Relaxed structures: GaAl7P3As5

In GaAl7P3As5, one Al atom in 14 (site 6 of 7) was replaced by Zn, Ge or Cd. All runs used one cell of 32 atoms, in which the atoms and the lattice relaxed.

GaAl7P3As5 (Pm), relaxed in r2SCAN:
{"group": "Pm", "cell": {"a": 9.694, "b": 3.961, "c": 9.698, "beta": 109.48}, "sites": [["Al", "1a", 0.1339, 0, 0.3811], ["Al", "1a", 0.3763, 0, 0.1244], ["Al", "1a", 0.6218, 0, 0.8682], ["Al", "1b", 0.0001, 0.5, 0.9945], ["Al", "1b", 0.2402, 0.5, 0.7424], ["Al", "1b", 0.5021, 0.5, 0.5071], ["Al", "1b", 0.7537, 0.5, 0.2518], ["As", "1a", 0.1251, 0, 0.125], ["As", "1a", 0.3692, 0, 0.8696], ["As", "1a", 0.8808, 0, 0.3802], ["As", "1b", 0.5023, 0.5, 0.2538], ["As", "1b", 0.7485, 0.5, 0.9971], ["Ga", "1a", 0.8723, 0, 0.6303], ["P", "1a", 0.6244, 0, 0.6249], ["P", "1b", 0.2536, 0.5, 0.5015], ["P", "1b", 0.9958, 0.5, 0.748]]}

GaAl7P3As5 (Pm), relaxed in r2SCAN+D3(BJ)-ATM:
{"group": "Pm", "cell": {"a": 9.66, "b": 3.947, "c": 9.664, "beta": 109.48}, "sites": [["Al", "1a", 0, 0, 0.9945], ["Al", "1a", 0.24, 0, 0.7423], ["Al", "1a", 0.5022, 0, 0.5071], ["Al", "1a", 0.7538, 0, 0.2518], ["Al", "1b", 0.134, 0.5, 0.3811], ["Al", "1b", 0.3763, 0.5, 0.1244], ["Al", "1b", 0.6217, 0.5, 0.8682], ["As", "1a", 0.5024, 0, 0.2539], ["As", "1a", 0.7484, 0, 0.9971], ["As", "1b", 0.1251, 0.5, 0.1251], ["As", "1b", 0.3691, 0.5, 0.8696], ["As", "1b", 0.8809, 0.5, 0.3803], ["Ga", "1b", 0.8723, 0.5, 0.6304], ["P", "1a", 0.2537, 0, 0.5015], ["P", "1a", 0.9957, 0, 0.748], ["P", "1b", 0.6245, 0.5, 0.6248]]}

Zn substituting for Al (site 6 of 7) in GaAl7P3As5 (Pm), 1 in 14, relaxed in r2SCAN:
32
Lattice="0 -7.8578 0 9.7185 0 0.0143 -3.2261 3.9289 9.1781" pbc="T T T"
As 0.818 -5.884 1.145
Al 3.259 -5.899 1.142
As 0.818 -1.973 1.145
Al 3.259 -1.959 1.142
Al 6.508 -3.929 2.326
Al 6.517 0 2.32
As 4.061 -3.929 2.351
As 4.075 0 2.355
Al 0.082 -5.912 3.495
As 7.339 -5.893 3.513
As 7.339 -1.964 3.513
Al 0.082 -1.945 3.495
P 0.841 -3.929 4.602
P 0.857 0 4.599
Al 3.231 -3.929 4.669
Al 3.224 0 4.665
P 4.046 -1.966 5.749
P 4.046 1.966 5.749
Ga 6.434 -1.946 5.803
Ga 6.434 1.946 5.803
Al -0.07 -3.929 6.802
Zn -0.106 0 6.752
P 7.262 -3.929 6.875
P 7.259 0 6.88
As 0.796 -1.955 8.007
Al 3.237 -1.969 7.977
As 0.796 1.955 8.007
Al 3.237 1.969 7.977
Al -3.186 -3.929 9.124
Al 6.511 0 9.115
As 4.081 -3.929 9.174
As 4.057 0 9.176

Zn substituting for Al (site 6 of 7) in GaAl7P3As5 (Pm), 1 in 14, relaxed in PBEsol:
32
Lattice="0 -7.8417 0 9.7065 0 0.0149 -3.2214 3.9208 9.166" pbc="T T T"
As 0.817 -5.871 1.145
Al 3.258 -5.887 1.135
As 0.817 -1.971 1.145
Al 3.258 -1.955 1.135
Al 6.501 -3.921 2.324
Al 6.512 0 2.318
As 4.056 -3.921 2.352
As 4.071 0 2.356
Al 0.087 -5.901 3.494
As 7.335 -5.881 3.518
As 7.335 -1.961 3.518
Al 0.087 -1.941 3.494
P 0.843 -3.921 4.6
P 0.856 0 4.605
Al 3.227 -3.921 4.668
Al 3.22 0 4.663
P 4.046 -1.962 5.742
P 4.046 1.962 5.742
Ga 6.424 -1.941 5.801
Ga 6.424 1.941 5.801
Zn -0.112 0 6.739
Al -0.071 -3.921 6.796
P 7.251 -3.921 6.862
P 7.258 0 6.867
Al 3.226 -1.966 7.963
As 0.787 -1.936 7.984
As 0.787 1.936 7.984
Al 3.226 1.966 7.963
Al -3.179 -3.921 9.108
Al 6.504 0 9.098
As 4.077 -3.921 9.161
As 4.052 0 9.163

Zn substituting for Al (site 6 of 7) in GaAl7P3As5 (Pm), 1 in 14, relaxed in r2SCAN+D3(BJ)-ATM:
32
Lattice="0 -7.8279 0 9.684 0 0.0146 -3.2142 3.914 9.1472" pbc="T T T"
As 0.814 -5.862 1.142
Al 3.248 -5.876 1.138
As 0.814 -1.966 1.142
Al 3.248 -1.951 1.138
As 4.047 -3.914 2.343
Al 6.485 -3.914 2.319
As 4.061 0 2.348
Al 6.495 0 2.312
Al 0.082 -5.89 3.483
As 7.314 -5.871 3.503
As 7.314 -1.957 3.503
Al 0.082 -1.938 3.483
P 0.839 -3.914 4.587
P 0.855 0 4.586
Al 3.214 0 4.649
Al 3.22 -3.914 4.653
P 4.033 -1.959 5.73
P 4.033 1.959 5.73
Ga 6.412 -1.939 5.784
Ga 6.412 1.939 5.784
Zn -0.106 0 6.729
Al -0.069 -3.914 6.778
P 7.236 -3.914 6.851
P 7.234 0 6.857
Al 3.225 -1.961 7.949
Al 3.225 1.961 7.949
As 0.793 -1.946 7.979
As 0.793 1.946 7.979
Al -3.175 -3.914 9.092
As 4.067 -3.914 9.143
As 4.043 0 9.146
Al 6.488 0 9.085

Ge substituting for Al (site 6 of 7) in GaAl7P3As5 (Pm), 1 in 14, relaxed in r2SCAN:
32
Lattice="0 -7.9486 0 9.6989 0 0.0079 -3.2255 3.9743 9.1332" pbc="T T T"
As 0.811 -5.962 1.144
As 0.811 -1.987 1.144
Al 3.244 -5.971 1.157
Al 3.244 -1.978 1.157
As 4.054 -3.974 2.308
Al 6.495 -3.974 2.295
As 4.045 0 2.34
Al 6.491 0 2.309
Al 0.061 -5.959 3.487
As 7.312 -5.96 3.469
Al 0.061 -1.99 3.487
As 7.312 -1.989 3.469
P 0.841 -3.974 4.561
Al 3.231 -3.974 4.626
P 0.837 0 4.574
Al 3.234 0 4.657
P 4.04 -1.993 5.709
P 4.04 1.993 5.709
Ga 6.429 -1.996 5.755
Ga 6.429 1.996 5.755
Al -0.094 -3.974 6.734
P 7.235 -3.974 6.834
Ge -0.042 0 6.829
P 7.226 0 6.83
Al 3.251 -2.003 7.936
Al 3.251 2.003 7.936
As 0.791 -2.075 7.959
As 0.791 2.075 7.959
Al -3.196 -3.974 9.088
As 4.06 -3.974 9.124
Al -3.209 0 9.089
As 4.039 0 9.096

Ge substituting for Al (site 6 of 7) in GaAl7P3As5 (Pm), 1 in 14, relaxed in PBEsol:
32
Lattice="0 -7.9443 0 9.675 0 0.0117 -3.214 3.9722 9.114" pbc="T T T"
As 0.804 -5.961 1.146
As 0.804 -1.984 1.146
Al 3.234 -5.968 1.155
Al 3.234 -1.977 1.155
As 4.047 -3.972 2.301
Al 6.488 -3.972 2.293
As 4.03 0 2.342
Al 6.475 0 2.312
Al 0.064 -5.958 3.487
As 7.296 -5.956 3.469
Al 0.064 -1.987 3.487
As 7.296 -1.988 3.469
P 0.85 -3.972 4.547
Al 3.236 -3.972 4.622
P 0.831 0 4.582
Al 3.227 0 4.662
P 4.041 -1.991 5.696
Ga 6.418 -1.994 5.747
P 4.041 1.991 5.696
Ga 6.418 1.994 5.747
Al -0.106 -3.972 6.704
P 7.207 -3.972 6.82
Ge -0.032 0 6.827
P 7.226 0 6.814
As 0.783 -2.077 7.933
Al 3.243 -2.001 7.914
Al 3.243 2.001 7.914
As 0.783 2.077 7.933
Al -3.187 -3.972 9.07
As 4.044 -3.972 9.105
Al -3.189 0 9.07
As 4.034 0 9.072

Ge substituting for Al (site 6 of 7) in GaAl7P3As5 (Pm), 1 in 14, relaxed in r2SCAN+D3(BJ)-ATM:
32
Lattice="0 -7.9214 0 9.662 0 0.0078 -3.2133 3.9607 9.0985" pbc="T T T"
As 0.807 -5.942 1.141
As 0.807 -1.98 1.141
Al 3.231 -5.95 1.152
Al 3.231 -1.971 1.152
As 4.039 -3.961 2.298
Al 6.472 -3.961 2.286
As 4.029 0 2.331
Al 6.465 0 2.301
Al 0.061 -5.939 3.475
As 7.284 -5.939 3.456
Al 0.061 -1.983 3.475
As 7.284 -1.982 3.456
P 0.84 -3.961 4.542
Al 3.221 -3.961 4.609
P 0.833 0 4.561
Al 3.222 0 4.641
P 4.026 -1.986 5.686
Ga 6.405 -1.988 5.733
P 4.026 1.986 5.686
Ga 6.405 1.988 5.733
Al -0.096 -3.961 6.705
P 7.205 -3.961 6.808
Ge -0.041 0 6.805
P 7.201 0 6.804
As 0.787 -2.068 7.927
Al 3.238 -1.996 7.905
Al 3.238 1.996 7.905
As 0.787 2.068 7.927
Al -3.185 -3.961 9.054
As 4.042 -3.961 9.089
Al -3.196 0 9.056
As 4.023 0 9.06

Cd substituting for Al (site 6 of 7) in GaAl7P3As5 (Pm), 1 in 14, relaxed in r2SCAN:
32
Lattice="0 -7.8842 0 9.7731 0 0.0171 -3.2416 3.9421 9.2175" pbc="T T T"
As 7.3 -3.942 0.016
As 7.399 0 0.015
As 0.835 -5.891 1.126
As 0.835 -1.994 1.126
Al 3.282 -5.93 1.189
Al 3.282 -1.954 1.189
Al 6.572 0 2.333
As 4.083 -3.942 2.373
Al 6.536 -3.942 2.351
As 4.127 0 2.392
Al 0.079 -5.921 3.474
As 7.381 -5.912 3.528
Al 0.079 -1.963 3.474
As 7.381 -1.972 3.528
P 0.913 0 4.483
P 0.83 -3.942 4.607
Al 3.221 -3.942 4.687
Al 3.264 0 4.686
P 4.044 -1.987 5.777
Ga 6.436 -1.97 5.813
P 4.044 1.987 5.777
Ga 6.436 1.97 5.813
Al -0.085 -3.942 6.81
Cd -0.101 0 6.798
P 7.297 -3.942 6.897
P 7.154 0 6.899
Al 3.295 -1.995 8.03
Al 3.295 1.995 8.03
As 0.859 -2.078 8.115
As 0.859 2.078 8.115
Al -3.171 -3.942 9.162
Al 6.515 0 9.156

Cd substituting for Al (site 6 of 7) in GaAl7P3As5 (Pm), 1 in 14, relaxed in PBEsol:
32
Lattice="0 -7.8666 0 9.758 0 0.0188 -3.2349 3.9333 9.2069" pbc="T T T"
As 7.285 -3.933 0.016
As 7.389 0 0.016
As 0.832 -5.875 1.126
As 0.832 -1.991 1.126
Al 3.278 -5.918 1.186
Al 3.278 -1.949 1.186
Al 6.565 0 2.332
As 4.077 -3.933 2.374
Al 6.529 -3.933 2.351
As 4.121 0 2.394
Al 0.083 -5.909 3.473
As 7.373 -5.899 3.533
Al 0.083 -1.958 3.473
As 7.373 -1.968 3.533
P 0.912 0 4.494
P 0.831 -3.933 4.602
Al 3.217 -3.933 4.686
Al 3.261 0 4.688
P 4.043 -1.983 5.771
Ga 6.426 -1.965 5.811
P 4.043 1.983 5.771
Ga 6.426 1.965 5.811
Al -0.09 -3.933 6.798
Cd -0.101 0 6.788
P 7.281 -3.933 6.886
P 7.157 0 6.888
Al 3.287 -1.992 8.017
Al 3.287 1.992 8.017
As 0.851 -2.064 8.098
As 0.851 2.064 8.098
Al -3.16 -3.933 9.148
Al 6.506 0 9.14

Cd substituting for Al (site 6 of 7) in GaAl7P3As5 (Pm), 1 in 14, relaxed in r2SCAN+D3(BJ)-ATM:
32
Lattice="0 -7.8545 0 9.7392 0 0.0179 -3.2295 3.9273 9.1853" pbc="T T T"
As 7.273 -3.927 0.017
As 7.374 0 0.016
As 0.832 -5.868 1.123
As 0.832 -1.986 1.123
Al 3.27 -5.908 1.185
Al 3.27 -1.947 1.185
Al 6.514 -3.927 2.344
Al 6.55 0 2.326
As 4.069 -3.927 2.366
As 4.113 0 2.384
Al 0.079 -5.898 3.462
As 7.357 -5.89 3.518
Al 0.079 -1.956 3.462
As 7.357 -1.965 3.518
P 0.912 0 4.468
P 0.828 -3.927 4.591
Al 3.21 -3.927 4.671
Al 3.255 0 4.672
P 4.031 -1.98 5.757
Ga 6.414 -1.964 5.794
P 4.031 1.98 5.757
Ga 6.414 1.964 5.794
Al -0.085 -3.927 6.785
Cd -0.1 0 6.774
P 7.271 -3.927 6.873
P 7.13 0 6.875
Al 3.284 -1.988 8.002
Al 3.284 1.988 8.002
As 0.856 -2.071 8.087
As 0.856 2.071 8.087
Al -3.158 -3.927 9.129
Al 6.493 0 9.125
